Hexagonal HgWN2 from first principles

HgWN2 was modelled from ZnWN2 (P63/mmc) by replacing Zn by Hg.

How was it computed?
The geometry is from r2SCAN (VASP, 520 eV cutoff) under symmetry constraints. Single-point runs followed with the hybrid HSE06 (VASP). Values from PBEsol (Quantum ESPRESSO) follow a separate relaxation.

Computing times, on virtual CPUs of a shared Intel Xeon server
Method | k-points | One run
r2SCAN (VASP) | 14×14×3 | not given
r2SCAN (GPAW) | 14×14×3 | 1.8 min on 8 CPUs
PBEsol (Quantum ESPRESSO) | 14×14×3 | not given
LAK (VASP) | 14×14×3 | not given
HSE06 (VASP) | 14×14×4 | not given
One run is the wall time to compute the 8-atom cell from scratch, at fixed geometry with those k-points, plus any analysis of its bands, orbitals and charges, which differs between methods. HSE06 (VASP) takes its exact exchange from every second k-point along each axis.

The cell's proportions changed by 24% as it relaxed. A machine-learned potential finds that this structure, once disturbed, distorts and gains at least 228 meV per atom. HSE06 tends to make a metal's bands too wide and its moments too large, so a GGA is often nearer to measurement. The density of states is a broadened average over interpolated bands, and can be 20% or more from the value at the Fermi level itself.

Where are the atoms?
data_HgWN2
_symmetry_space_group_name_H-M 'P63/mmc'
_symmetry_Int_Tables_number 194
_cell_length_a 2.961
_cell_length_b 2.961
_cell_length_c 13.791
_cell_angle_alpha 90
_cell_angle_beta 90
_cell_angle_gamma 120
loop_
_atom_site_label
_atom_site_fract_x
_atom_site_fract_y
_atom_site_fract_z
N1 0.6667 0.3333 0.1649
Hg1 0 0 0
W1 0.3333 0.6667 0.25

What does the calculation predict?
Property | r2SCAN | HSE06 | PBEsol
Formation energy (eV/atom) | 0.102 | n/a | 0.034
Volume per atom (Å³) | 13.09 | n/a | 12.67
Density of states at E_F (states/eV per atom) | 0.37 | 0.26 | 0.31

It has no band gap in r2SCAN, and the states at the Fermi level are mainly W d and N p. It has none in HSE06 either. GAM in the program VASP disagrees on the formation energy, giving 0.687 eV/atom.

What is known of its stability?
At 0 K, the machine-learned potential PET-OMAD-S finds it unstable, with imaginary vibration at the zone centre (down to 34i cm⁻¹). In r2SCAN it is unstable against its elements.